Crystal record: Mn2Co2PdNi3 (Pmm2)

Mn2Co2PdNi3 was modelled from Fe2Co2PdNi3 (Pmm2; itself made from Ni3Fe by substitution) by replacing Fe by Mn.

We optimised the atoms and lattice with plane-wave PBEsol in VASP, keeping the symmetry. We then ran all-electron LDA (VWN) (FLEUR) on the result. For comparison we relaxed it with the machine-learned potential PET-OMat-S.

Computing times, on virtual CPUs of a shared server
Method | k-points | One run
PBEsol (VASP) | 10×10×5 | not given
LDA (VWN) (FLEUR) | 10×10×5 | 33 min on 8 CPUs
PET-OMat-S | n/a | under 1 s on 1 CPU
One run is the wall time to compute the 8-atom cell from scratch, at fixed geometry with those k-points, plus any analysis of its bands, orbitals and charges, which differs between methods.

The density of states is a broadened average over interpolated bands, and can be 20% or more from the value at the Fermi level itself. The formation energy's elemental references include antiferromagnetic fcc Mn. The spins were started parallel, and another order may lie lower.

The crystal is orthorhombic, Pmm2 (No. 25), with a = 3.571 Å, b = 3.575 Å, c = 7.054 Å. Its sites are Mn 1a (0, 0, 0.003), 1a (0, 0, 0.497); Co 1d (1/2, 1/2, 0.002), 1c (1/2, 0, 0.233); Ni 1c (1/2, 0, 0.763), 1b (0, 1/2, 0.763), 1b (0, 1/2, 0.239); Pd 1d (1/2, 1/2, 0.500).

At 0 K, PET-OMat-S finds no imaginary vibration in a supercell of 32 atoms.

Property | Method and value
Formation energy (eV/atom) | PBEsol gives −0.008, PET-OMat-S gives −0.053
Spin moment per atom (μB) | PBEsol gives 1.21, LDA (VWN) gives 1.08
Volume per atom (Å³) | PBEsol gives 11.25, PET-OMat-S gives 11.91
Bulk modulus (GPa) | PET-OMat-S gives 159
Density of states at E_F (states/eV per atom) | PBEsol gives 1.26, LDA (VWN) gives 1.37

It has no band gap in PBEsol, and the states at the Fermi level are mainly Co d, Ni d and Mn d.